Computed properties of Na2BeGeSe2S2 (C2)

This crystal was derived from Na2BeGeSe4 (I-4) by replacing 50% of the Se by S in an ordered pattern.

Structure relaxed by r2SCAN in our DFT code. Also run on that structure: the hybrid HSE06 (our DFT code). Relaxed separately: PBEsol (our DFT code).

Computing times, on virtual CPUs of a shared AMD EPYC server
Method | k-points | One run
r2SCAN (our DFT code) | 6×6×6 | 2.2 min on 1 CPU
PBEsol (our DFT code) | 6×6×6 | 82 s on 1 CPU
r2SCAN (our DFT code, second run) | 6×6×6 | 86 s on 1 CPU
HLE17 (VASP) | 6×6×6 | not given
r2SCANh (VASP) | 3×3×3 | not given
HSE06 (our DFT code) | 3×3×3 | 1.8 min on 1 CPU
One run is the wall time to compute the 8-atom cell from scratch, at fixed geometry with those k-points, plus any analysis of its bands, orbitals and charges, which differs between methods.

The formation energy's elemental references include the S8 molecule.

The crystal is monoclinic (C2). Its primitive cell in JSON:
{"lattice_angstrom": [[-3.2419, 3.157, 4.3976], [3.2419, -3.157, 4.3976], [3.2218, 3.1353, -4.3976]], "species": ["Be", "Na", "Na", "Ge", "S", "S", "Se", "Se"], "fractional": [[0.4914, 0.4914, 0.0], [0.9693, 0.9693, 0.0], [0.2737, 0.7737, 0.5], [0.7559, 0.2559, 0.5], [0.6372, 0.2219, 0.0819], [0.14, 0.5553, 0.9181], [0.4326, 0.3699, 0.5701], [0.7998, 0.8625, 0.4299]]}

Band gap (eV): r2SCAN gives 2.84, HSE06 gives 3.47, PBEsol gives 2.34
Formation energy (eV/atom): r2SCAN gives −0.972, PBEsol gives −0.822
Volume per atom (Å³): r2SCAN gives 22.36, PBEsol gives 22.00
Mean static permittivity: r2SCAN gives 8.9, PBEsol gives 9.9
Harmonic-mean electron mass (m_e): r2SCAN gives 1.888

In r2SCAN the valence edge is mainly Se p and S p; the conduction edge is mainly Ge s, Se p and S p. HLE17 in the program VASP disagrees on the harmonic-mean electron mass, giving 2.649 m_e.

At 0 K, r2SCAN finds no imaginary vibration at the zone centre. Its r2SCAN energy of mixing from Na2BeGeSe4 and Na2BeGeS4 in the I-4 structure is +4 meV/atom.